Computed properties of TiNbV (P4/nmm)

The starting structure is a calculated one from the Alexandria database (agm005614581).

The geometry is from r2SCAN (our DFT code, 500 eV cutoff) under symmetry constraints. Single-point runs followed with the hybrid HSE06 (our DFT code). Values from PBEsol (our DFT code) and the machine-learned potential PET-OMat-S follow a separate relaxation.

Computing times, on virtual CPUs of a shared AMD EPYC server
Method | k-points | One run
r2SCAN (our DFT code) | 12×12×4 | 41 s on 1 CPU
r2SCAN (VASP) | 12×12×4 | not given
PBEsol (our DFT code) | 12×12×4 | 25 s on 1 CPU
SCAN+rVV10 (VASP) | 12×12×4 | not given
r2SCAN+rVV10 (our DFT code) | 12×12×4 | 30 s on 1 CPU
HSE06 (our DFT code) | 11×11×4 | 39 s on 6 CPUs
HSE12s (our DFT code) | 11×11×4 | 64 s on 6 CPUs
PET-OMat-S | n/a | under 1 s on 1 CPU
One run is the wall time to compute the 6-atom cell from scratch, at fixed geometry with those k-points, plus any analysis of its bands, orbitals and charges, which differs between methods.

HSE06 tends to make a metal's bands too wide and its moments too large, so a GGA is often nearer to measurement. The density of states is a broadened average over interpolated bands, and can be 20% or more from the value at the Fermi level itself.

Tetragonal, P4/nmm (No. 129, origin choice 1), with a = 3.200 Å, c = 9.484 Å
Ti 2c (1/2, 0, 0.235)
V 2c (0, 1/2, 0.058)
Nb 2c (0, 1/2, 0.414)

Property | Method and value
Formation energy (eV/atom) | r2SCAN gives 0.058, PBEsol gives 0.051, PET-OMat-S gives 0.058
Volume per atom (Å³) | r2SCAN gives 16.19, PBEsol gives 15.67, PET-OMat-S gives 16.41
Bulk modulus (GPa) | PBEsol gives 152
Density of states at E_F (states/eV per atom) | r2SCAN gives 1.43, HSE06 gives 1.06, PBEsol gives 1.51
Shear modulus (GPa) | PBEsol gives 33
Debye temperature from elasticity (K) | PBEsol gives 296
Highest phonon at Γ (cm⁻¹) | PBEsol gives 261, PET-OMat-S gives 256

It has no band gap in r2SCAN, and the states at the Fermi level are mainly V d, Ti d and Nb d. It has none in HSE06 or HSE12s either.

A sample of this composition has been made, with a cell that fits Im-3m (Pineda-Romero and Zlotea, 2022).

At 0 K, PBEsol finds no imaginary vibration at the zone centre, though PET-OMat-S finds it unstable against strain. In r2SCAN it is unstable against its elements.